SnPtSe4 (P2/c)

The starting structure is that of SnSe2 (P-3m1), with 1/2 of the Sn replaced by Pt in one ordered arrangement.

Structure relaxed by rev-vdW-DF2 in the program VASP. Also run on that structure: MS2 (VASP).

Computing times, on virtual CPUs of a shared server
Method | k-points | One run
rev-vdW-DF2 (VASP) | 4×3×4 | 3.2 min on 2 CPUs
MS2 (VASP) | 4×3×4 | 5 min on 1 CPU
One run is the wall time to compute the 12-atom cell from scratch, at fixed geometry with those k-points, plus any analysis of its bands, orbitals and charges, which differs between methods.

Spin-orbit coupling is left out of the properties listed below, though the crystal holds Pt.

data_SnPtSe4
_symmetry_space_group_name_H-M 'P2/c'
_symmetry_Int_Tables_number 13
_cell_length_a 5.784
_cell_length_b 7.641
_cell_length_c 6.554
_cell_angle_alpha 90
_cell_angle_beta 95.75
_cell_angle_gamma 90
loop_
_atom_site_label
_atom_site_fract_x
_atom_site_fract_y
_atom_site_fract_z
Se1 0.2647 0.1444 0.9239
Se2 0.2415 0.3899 0.4488
Sn1 0 0.1215 0.25
Pt1 0 0.6211 0.25

Sn has 6 Se at 2.72 to 2.76 Å; Pt has 6 Se at 2.53 to 2.55 Å.

Method | Band gap (eV) | Formation energy (eV/atom) | Volume per atom (Å³)
rev-vdW-DF2 | 0.00 | −0.382 | 24.02
MS2 | 0.18 | n/a | n/a

It has no band gap in rev-vdW-DF2.